Relaxed structures: Mg3HfZr12

One point defect at a time was put into Mg3HfZr12: Zr vacancy (site 2 of 5); Mg-on-Zr antisite (site 5 of 5). The perfect cell has 32 atoms. Its lattice was held, and the atoms relaxed.

Mg3HfZr12 (P4/mmm), relaxed in r2SCAN+D3(BJ)-ATM:
{"group": "P4/mmm", "cell": {"a": 4.481, "c": 17.844}, "sites": [["Hf", "1b", 0, 0, 0.5], ["Mg", "1a", 0, 0, 0], ["Mg", "2g", 0, 0, 0.2484], ["Zr", "1c", 0.5, 0.5, 0], ["Zr", "1d", 0.5, 0.5, 0.5], ["Zr", "2h", 0.5, 0.5, 0.2464], ["Zr", "4i", 0, 0.5, 0.1247], ["Zr", "4i", 0, 0.5, 0.3756]]}

A neutral Zr vacancy (site 2 of 5) in Mg3HfZr12 (P4/mmm), 32-atom cell, relaxed in r2SCAN:
{"group": "I4/mmm", "cell": {"a": 6.364, "c": 35.848}, "sites": [["Hf", "4c", 0, 0.5, 0], ["Mg", "4d", 0, 0.5, 0.25], ["Mg", "8g", 0, 0.5, 0.1239], ["Zr", "2a", 0, 0, 0], ["Zr", "4e", 0, 0, 0.1228], ["Zr", "4e", 0, 0, 0.2509], ["Zr", "4e", 0, 0, 0.3739], ["Zr", "16m", 0.2474, 0.2474, 0.4397], ["Zr", "16m", 0.2486, 0.2486, 0.1869]]}

A neutral Zr vacancy (site 2 of 5) in Mg3HfZr12 (P4/mmm), 32-atom cell, relaxed in PBEsol:
{"group": "I4/mmm", "cell": {"a": 6.282, "c": 35.302}, "sites": [["Hf", "4c", 0, 0.5, 0], ["Mg", "4d", 0, 0.5, 0.25], ["Mg", "8g", 0, 0.5, 0.1237], ["Zr", "2a", 0, 0, 0], ["Zr", "4e", 0, 0, 0.1224], ["Zr", "4e", 0, 0, 0.2511], ["Zr", "4e", 0, 0, 0.3742], ["Zr", "16m", 0.2465, 0.2465, 0.4398], ["Zr", "16m", 0.248, 0.248, 0.1868]]}

A neutral Zr vacancy (site 2 of 5) in Mg3HfZr12 (P4/mmm), 32-atom cell, relaxed in r2SCAN+D3(BJ)-ATM:
{"group": "I4/mmm", "cell": {"a": 6.337, "c": 35.687}, "sites": [["Hf", "4c", 0, 0.5, 0], ["Mg", "4d", 0, 0.5, 0.25], ["Mg", "8g", 0, 0.5, 0.1238], ["Zr", "2a", 0, 0, 0], ["Zr", "4e", 0, 0, 0.1227], ["Zr", "4e", 0, 0, 0.251], ["Zr", "4e", 0, 0, 0.3739], ["Zr", "16m", 0.247, 0.247, 0.4397], ["Zr", "16m", 0.2484, 0.2484, 0.1868]]}

A neutral Mg-on-Zr antisite (site 5 of 5) in Mg3HfZr12 (P4/mmm), 32-atom cell, relaxed in r2SCAN:
32
Lattice="-4.5004 4.5004 0 -4.5004 -4.5004 0 0 -4.5004 17.9242" pbc="T T T"
Zr -6.738 -2.25 0.002
Zr -2.262 -2.25 0.002
Mg -4.5 0.004 0.004
Mg -4.5 4.497 0.004
Zr -4.5 -2.25 2.215
Zr -4.5 2.25 2.229
Zr -6.751 0 2.26
Zr -2.25 0 2.26
Zr -6.812 -2.25 4.43
Zr -2.189 -2.25 4.43
Mg -4.5 -4.475 4.474
Mg -4.5 -0.025 4.474
Mg -4.5 -2.25 6.669
Zr -4.5 2.25 6.727
Zr -6.751 0 6.751
Zr -2.25 0 6.751
Zr -6.738 -2.25 8.93
Zr -2.263 -2.25 8.93
Hf -4.5 -4.495 8.978
Hf -4.5 -0.005 8.978
Zr -4.5 -6.751 11.145
Zr -6.751 -4.5 11.185
Zr -2.25 -4.5 11.185
Zr -4.5 -2.25 11.21
Mg -4.5 -4.511 13.466
Zr -6.752 -2.25 13.51
Zr -2.249 -2.25 13.51
Mg -4.5 0.011 13.466
Zr -4.5 -6.751 15.698
Zr -6.751 -4.5 15.687
Zr -2.25 -4.5 15.687
Zr -4.5 -2.25 15.691

A neutral Mg-on-Zr antisite (site 5 of 5) in Mg3HfZr12 (P4/mmm), 32-atom cell, relaxed in PBEsol:
32
Lattice="-4.4424 4.4424 0 -4.4424 -4.4424 0 0 -4.4424 17.651" pbc="T T T"
Zr -6.653 -2.221 0.002
Zr -2.231 -2.221 0.002
Mg -4.442 0.003 0.003
Mg -4.442 4.439 0.003
Zr -4.442 -2.221 2.184
Zr -6.664 0 2.222
Zr -2.221 0 2.222
Zr -4.442 2.221 2.193
Mg -4.442 -4.415 4.407
Zr -6.729 -2.221 4.372
Zr -2.155 -2.221 4.372
Mg -4.442 -0.027 4.407
Mg -4.442 -2.221 6.561
Zr -4.442 2.221 6.63
Zr -6.664 0 6.652
Zr -2.221 0 6.652
Hf -4.442 -4.424 8.838
Zr -6.643 -2.221 8.792
Zr -2.241 -2.221 8.792
Hf -4.442 -0.018 8.838
Zr -4.442 -6.664 10.986
Zr -6.664 -4.442 11.021
Zr -2.221 -4.442 11.021
Zr -4.442 -2.221 11.039
Mg -4.442 -4.45 13.26
Zr -6.671 -2.221 13.288
Zr -2.213 -2.221 13.288
Mg -4.442 0.007 13.26
Zr -6.664 -4.442 15.448
Zr -2.221 -4.442 15.448
Zr -4.442 -6.664 15.456
Zr -4.442 -2.221 15.455

A neutral Mg-on-Zr antisite (site 5 of 5) in Mg3HfZr12 (P4/mmm), 32-atom cell, relaxed in r2SCAN+D3(BJ)-ATM:
32
Lattice="-4.4806 4.4806 0 -4.4806 -4.4806 0 0 -4.4806 17.8437" pbc="T T T"
Zr -6.709 -2.24 0.003
Zr -2.252 -2.24 0.003
Mg -4.481 0.004 0.004
Mg -4.481 4.477 0.004
Zr -4.481 -2.24 2.205
Zr -6.721 0 2.25
Zr -2.24 0 2.25
Zr -4.481 2.24 2.219
Zr -6.782 -2.24 4.412
Zr -2.179 -2.24 4.412
Mg -4.481 -4.454 4.455
Mg -4.481 -0.027 4.455
Mg -4.481 -2.24 6.635
Zr -6.721 0 6.718
Zr -2.24 0 6.718
Zr -4.481 2.24 6.692
Hf -4.481 -4.472 8.936
Zr -6.706 -2.24 8.888
Zr -2.255 -2.24 8.888
Hf -4.481 -0.009 8.936
Zr -4.481 -6.721 11.1
Zr -6.721 -4.481 11.139
Zr -2.24 -4.481 11.139
Zr -4.481 -2.24 11.163
Mg -4.481 -4.491 13.406
Zr -6.723 -2.24 13.448
Zr -2.238 -2.24 13.448
Mg -4.481 0.01 13.406
Zr -4.481 -6.721 15.628
Zr -6.721 -4.481 15.617
Zr -2.24 -4.481 15.617
Zr -4.481 -2.24 15.621
